Computed properties of Ba4Y2ScAlSe10 (Cm)

Ba4Y2ScAlSe10 was derived from Ba2YInSe5 (Cmc21) by replacing 50% of the In by Sc in an ordered pattern, then replacing In by Al.

VASP relaxed the cell in r2SCAN, with PBE PAW potentials (Al, Sc_sv, Se, Y_sv, Ba_sv_GW), a 520 eV cutoff, Gaussian smearing of 0.02 eV. That geometry also served for the hybrid HSE06 (VASP). A copy was also relaxed with PBEsol (GPAW).

Computing times, on virtual CPUs of a shared Intel Xeon server
Method | k-points | One run
r2SCAN (VASP) | 5×5×2 | not given
PBEsol (GPAW) | 5×5×2 | 6.6 min on 8 CPUs
HSE06 (VASP) | 3×3×1 | not given
One run is the wall time to compute the 18-atom cell from scratch, at fixed geometry with those k-points, plus any analysis of its bands, orbitals and charges, which differs between methods.

data_Ba4Y2ScAlSe10
_symmetry_space_group_name_H-M 'Cm'
_symmetry_Int_Tables_number 8
_cell_length_a 18.256
_cell_length_b 4.278
_cell_length_c 13.665
_cell_angle_alpha 90
_cell_angle_beta 91.77
_cell_angle_gamma 90
loop_
_atom_site_label
_atom_site_fract_x
_atom_site_fract_y
_atom_site_fract_z
Se1 0.3557 0 0.5035
Se2 0.6313 0 0.9973
Se3 0.2869 0 0.1602
Se4 0.7074 0 0.6558
Se5 0.3215 0 0.8821
Se6 0.6829 0 0.3734
Se7 0.5062 0 0.768
Se8 0.4934 0 0.2743
Se9 0.0438 0 0.5189
Se10 0.9501 0 0.048
Y1 0.2069 0 0.5192
Y2 0.7901 0 0.0221
Sc1 0.4668 0 0.9444
Al1 0.5567 0 0.4245
Ba1 0.1381 0 0.8095
Ba2 0.866 0 0.3228
Ba3 0.1105 0 0.1811
Ba4 0.8855 0 0.6814

Method | Band gap (eV) | Formation energy (eV/atom) | Volume per atom (Å³) | Harmonic-mean electron mass (m_e)
r2SCAN | 1.94 | −2.121 | 29.63 | 0.500
HSE06 | 2.39 | n/a | n/a | n/a
PBEsol | 1.28 | −1.824 | 28.30 | 0.433

In r2SCAN the gap is indirect; the valence edge is mainly Se p.

At 0 K, the machine-learned potential PET-OMat-S finds no imaginary vibration in a supercell of 72 atoms.